Relaxed structures: Pb2ZrTiO6

The amount of F in Pb2ZrTiO6 was varied, by putting it in place of one O atom (site 2 of 3) in cells of 20 and 10 atoms. In each cell the atoms and the lattice relaxed.

F substituting for O (site 2 of 3) in Pb2ZrTiO6 (I4mm), 8.33% F, spin-polarized, relaxed in r2SCAN (VASP):
20
Lattice="-4.0566 4.0566 0 -4.0566 -4.0566 0 0 0 8.4047" pbc="T T T"
O -2.028 -2.028 0.001
F -2.028 2.028 0.097
Pb -4.057 0 0.579
Pb 0 0 0.579
O -4.114 -2.028 2.025
O -6.085 -0.057 2.025
O -2.028 0.057 2.025
O -3.999 2.028 2.025
Zr -2.028 -2.028 2.372
Ti -2.028 2.028 2.443
O -2.028 -2.028 4.327
O -2.028 2.028 4.285
Pb -4.057 0 4.753
Pb 0 0 4.753
O -4.016 -2.028 6.287
O -6.085 0.04 6.287
O -2.028 -0.04 6.287
O -4.097 2.028 6.287
Zr -2.028 2.028 6.407
Ti -2.028 -2.028 6.592

F substituting for O (site 2 of 3) in Pb2ZrTiO6 (I4mm), 8.33% F, spin-polarized, relaxed in PBEsol (Quantum ESPRESSO):
20
Lattice="-4.0308 4.0308 0 -4.0308 -4.0308 0 0 0 8.3321" pbc="T T T"
O -2.015 -2.015 0.028
F -2.015 2.015 0.097
Pb -4.031 0 0.543
Pb 0 0 0.543
O -4.105 -2.015 2.016
O -6.046 -0.074 2.016
O -2.015 0.074 2.016
O -3.957 2.015 2.016
Zr -2.015 -2.015 2.344
Ti -2.015 2.015 2.411
O -2.015 2.015 4.232
O -2.015 -2.015 4.296
Pb -4.031 0 4.704
Pb 0 0 4.704
O -3.986 -2.015 6.244
O -6.046 0.045 6.244
O -2.015 -0.045 6.244
O -4.076 2.015 6.244
Zr -2.015 2.015 6.347
Ti -2.015 -2.015 6.538

F substituting for O (site 2 of 3) in Pb2ZrTiO6 (I4mm), 16.7% F, spin-polarized, relaxed in r2SCAN (VASP):
10
Lattice="4.0773 -4.0773 0 4.0773 4.0773 0 0 4.0773 4.3013" pbc="T T T"
F 6.116 2.039 0.033
O 2.039 2.039 0.116
Pb 4.077 0 0.652
Pb 4.077 4.077 0.652
O 4.034 -2.039 2.067
O 2.039 -0.043 2.067
O 6.116 0.043 2.067
O 4.12 2.039 2.067
Zr 2.039 2.039 2.243
Ti 6.116 2.039 2.575

F substituting for O (site 2 of 3) in Pb2ZrTiO6 (I4mm), 16.7% F, spin-polarized, relaxed in PBEsol (Quantum ESPRESSO):
10
Lattice="4.0623 -4.0623 0 4.0623 4.0623 0 0 4.0623 4.1932" pbc="T T T"
O 2.031 2.031 0.086
F 6.093 2.031 0.081
Pb 4.062 0 0.592
Pb 4.062 4.062 0.592
O 6.093 0.061 2.058
O 4.123 2.031 2.058
O 8.064 2.031 2.058
O 6.093 4.001 2.058
Zr 2.031 2.031 2.158
Ti 6.093 2.031 2.434
